Relaxed structures: Ca3Mg2Au3

One point defect at a time was put into Ca3Mg2Au3: Au-on-Mg antisite; Mg-on-Ca antisite; Au vacancy. The perfect cell has 32 atoms. Its lattice was held, and the atoms relaxed.

Ca3Mg2Au3 (P63/mcm), relaxed in r2SCAN:
{"group": "P6_3/mcm", "cell": {"a": 8.583, "c": 5.988}, "sites": [["Au", "6g", 0, 0.3947, 0.75], ["Ca", "6g", 0, 0.2693, 0.25], ["Mg", "4d", "1/3", "2/3", 0]]}

Ca3Mg2Au3 (P63/mcm), relaxed in PBEsol:
{"group": "P6_3/mcm", "cell": {"a": 8.524, "c": 5.906}, "sites": [["Au", "6g", 0, 0.3966, 0.75], ["Ca", "6g", 0, 0.2668, 0.25], ["Mg", "4d", "1/3", "2/3", 0]]}

A neutral Au-on-Mg antisite in Ca3Mg2Au3 (P63/mcm), 32-atom cell, relaxed in r2SCAN:
{"group": "P312", "cell": {"a": 8.583, "c": 11.976}, "sites": [["Au", "1c", "1/3", "2/3", 0], ["Au", "6l", 0.003, 0.3969, 0.3729], ["Au", "6l", 0.3959, 0.0146, 0.8679], ["Ca", "6l", 0.0094, 0.2819, 0.1192], ["Ca", "6l", 0.2689, 0.0017, 0.6248], ["Mg", "1d", "1/3", "2/3", 0.5], ["Mg", "1e", "2/3", "1/3", 0], ["Mg", "1f", "2/3", "1/3", 0.5], ["Mg", "2h", "1/3", "2/3", 0.2402], ["Mg", "2i", "2/3", "1/3", 0.25]]}

A neutral Au-on-Mg antisite in Ca3Mg2Au3 (P63/mcm), 32-atom cell, relaxed in PBEsol:
{"group": "P312", "cell": {"a": 8.524, "c": 11.812}, "sites": [["Au", "1c", "1/3", "2/3", 0], ["Au", "6l", 0.0028, 0.3985, 0.3731], ["Au", "6l", 0.3973, 0.0117, 0.8693], ["Ca", "6l", 0.0083, 0.2779, 0.1198], ["Ca", "6l", 0.2668, 0.0017, 0.625], ["Mg", "1d", "1/3", "2/3", 0.5], ["Mg", "1e", "2/3", "1/3", 0], ["Mg", "1f", "2/3", "1/3", 0.5], ["Mg", "2h", "1/3", "2/3", 0.2398], ["Mg", "2i", "2/3", "1/3", 0.25]]}

A neutral Mg-on-Ca antisite in Ca3Mg2Au3 (P63/mcm), 32-atom cell, relaxed in r2SCAN:
{"group": "Amm2", "cell": {"a": 11.976, "b": 14.867, "c": 8.584}, "sites": [["Au", "2a", 0, 0, 0.5928], ["Au", "2b", 0.5, 0, 0.6086], ["Au", "4c", 0.2414, 0, 0.3937], ["Au", "4d", 0, 0.1902, 0.2022], ["Au", "4e", 0.5, 0.197, 0.1991], ["Au", "8f", 0.2497, 0.197, 0.8028], ["Ca", "2b", 0.5, 0, 0.273], ["Ca", "4c", 0.252, 0, 0.7277], ["Ca", "4d", 0, 0.134, 0.8631], ["Ca", "4e", 0.5, 0.1349, 0.8676], ["Ca", "8f", 0.2456, 0.1331, 0.1356], ["Mg", "2a", 0, 0, 0.2692], ["Mg", "8f", 0.1236, 0.1655, 0.4984], ["Mg", "8f", 0.3742, 0.1679, 0.5006]]}

A neutral Mg-on-Ca antisite in Ca3Mg2Au3 (P63/mcm), 32-atom cell, relaxed in PBEsol:
{"group": "Amm2", "cell": {"a": 11.812, "b": 14.765, "c": 8.524}, "sites": [["Au", "2a", 0, 0, 0.6068], ["Au", "2b", 0.5, 0, 0.5895], ["Au", "4c", 0.2598, 0, 0.3958], ["Au", "4d", 0, 0.1978, 0.2002], ["Au", "4e", 0.5, 0.1923, 0.2017], ["Au", "8f", 0.2503, 0.198, 0.8021], ["Ca", "2a", 0, 0, 0.2709], ["Ca", "4c", 0.2483, 0, 0.7303], ["Ca", "4d", 0, 0.1338, 0.869], ["Ca", "4e", 0.5, 0.1324, 0.8641], ["Ca", "8f", 0.254, 0.1318, 0.1345], ["Mg", "2b", 0.5, 0, 0.2639], ["Mg", "8f", 0.1257, 0.1675, 0.5008], ["Mg", "8f", 0.3762, 0.1668, 0.4992]]}

A neutral Au vacancy in Ca3Mg2Au3 (P63/mcm), 32-atom cell, relaxed in r2SCAN:
{"group": "Amm2", "cell": {"a": 11.976, "b": 14.867, "c": 8.584}, "sites": [["Au", "2b", 0.5, 0, 0.6059], ["Au", "4c", 0.2487, 0, 0.3953], ["Au", "4d", 0, 0.1959, 0.2007], ["Au", "4e", 0.5, 0.1967, 0.1974], ["Au", "8f", 0.2474, 0.1955, 0.7987], ["Ca", "2a", 0, 0, 0.3049], ["Ca", "2b", 0.5, 0, 0.2693], ["Ca", "4c", 0.2567, 0, 0.7278], ["Ca", "4d", 0, 0.1334, 0.8652], ["Ca", "4e", 0.5, 0.1353, 0.8651], ["Ca", "8f", 0.2496, 0.1333, 0.1342], ["Mg", "8f", 0.1275, 0.1759, 0.4966], ["Mg", "8f", 0.3756, 0.1681, 0.4991]]}

A neutral Au vacancy in Ca3Mg2Au3 (P63/mcm), 32-atom cell, relaxed in PBEsol:
{"group": "Amm2", "cell": {"a": 11.812, "b": 14.765, "c": 8.524}, "sites": [["Au", "2a", 0, 0, 0.6032], ["Au", "4c", 0.25, 0, 0.3973], ["Au", "4d", 0, 0.1978, 0.1978], ["Au", "4e", 0.5, 0.1966, 0.2016], ["Au", "8f", 0.2522, 0.1964, 0.7978], ["Ca", "2a", 0, 0, 0.2659], ["Ca", "2b", 0.5, 0, 0.3025], ["Ca", "4c", 0.2437, 0, 0.7305], ["Ca", "4d", 0, 0.134, 0.8661], ["Ca", "4e", 0.5, 0.1324, 0.8667], ["Ca", "8f", 0.2507, 0.1322, 0.133], ["Mg", "8f", 0.1244, 0.168, 0.4987], ["Mg", "8f", 0.3727, 0.1752, 0.4969]]}
